Relaxed structures: Ge3Si8C

In Ge3Si8C, every Si atom was replaced by Sn or Pb. Each began in the structure of Ge3Si8C, and the atoms and the lattice relaxed within its symmetry.

Ge3Si8C (P3m1), relaxed in r2SCAN (VASP):
{"group": "P3m1", "cell": {"a": 3.775, "c": 18.593}, "sites": [["C", "1a", 0, 0, 0.4597], ["Ge", "1a", 0, 0, 0.5682], ["Ge", "1c", "2/3", "1/3", 0.3024], ["Ge", "1c", "2/3", "1/3", 0.9139], ["Si", "1a", 0, 0, 0.0864], ["Si", "1a", 0, 0, 0.9603], ["Si", "1b", "1/3", "2/3", 0.1301], ["Si", "1b", "1/3", "2/3", 0.2563], ["Si", "1b", "1/3", "2/3", 0.6155], ["Si", "1b", "1/3", "2/3", 0.7416], ["Si", "1c", "2/3", "1/3", 0.4305], ["Si", "1c", "2/3", "1/3", 0.7851]]}

Ge3Si8C (P3m1), relaxed in PBEsol (VASP):
{"group": "P3m1", "cell": {"a": 3.767, "c": 18.593}, "sites": [["C", "1a", 0, 0, 0.4593], ["Ge", "1a", 0, 0, 0.5675], ["Ge", "1c", "2/3", "1/3", 0.303], ["Ge", "1c", "2/3", "1/3", 0.9137], ["Si", "1a", 0, 0, 0.0865], ["Si", "1a", 0, 0, 0.9604], ["Si", "1b", "1/3", "2/3", 0.1304], ["Si", "1b", "1/3", "2/3", 0.2565], ["Si", "1b", "1/3", "2/3", 0.6153], ["Si", "1b", "1/3", "2/3", 0.7412], ["Si", "1c", "2/3", "1/3", 0.431], ["Si", "1c", "2/3", "1/3", 0.7851]]}

Ge3Sn8C (P3m1), relaxed in PBEsol (VASP):
{"group": "P3m1", "cell": {"a": 4.295, "c": 21.384}, "sites": [["C", "1a", 0, 0, 0.4633], ["Ge", "1a", 0, 0, 0.5561], ["Ge", "1c", "2/3", "1/3", 0.3136], ["Ge", "1c", "2/3", "1/3", 0.9104], ["Sn", "1a", 0, 0, 0.0846], ["Sn", "1a", 0, 0, 0.9529], ["Sn", "1b", "1/3", "2/3", 0.1399], ["Sn", "1b", "1/3", "2/3", 0.2719], ["Sn", "1b", "1/3", "2/3", 0.6004], ["Sn", "1b", "1/3", "2/3", 0.7314], ["Sn", "1c", "2/3", "1/3", 0.4382], ["Sn", "1c", "2/3", "1/3", 0.7874]]}

Ge3Pb8C (P3m1), unstable to distortion according to a learned potential, relaxed in PBEsol (VASP):
{"group": "P3m1", "cell": {"a": 4.442, "c": 22.782}, "sites": [["C", "1a", 0, 0, 0.4654], ["Ge", "1a", 0, 0, 0.5499], ["Ge", "1c", "2/3", "1/3", 0.3166], ["Ge", "1c", "2/3", "1/3", 0.9099], ["Pb", "1a", 0, 0, 0.0822], ["Pb", "1a", 0, 0, 0.951], ["Pb", "1b", "1/3", "2/3", 0.1447], ["Pb", "1b", "1/3", "2/3", 0.2766], ["Pb", "1b", "1/3", "2/3", 0.5965], ["Pb", "1b", "1/3", "2/3", 0.7272], ["Pb", "1c", "2/3", "1/3", 0.4392], ["Pb", "1c", "2/3", "1/3", 0.7908]]}
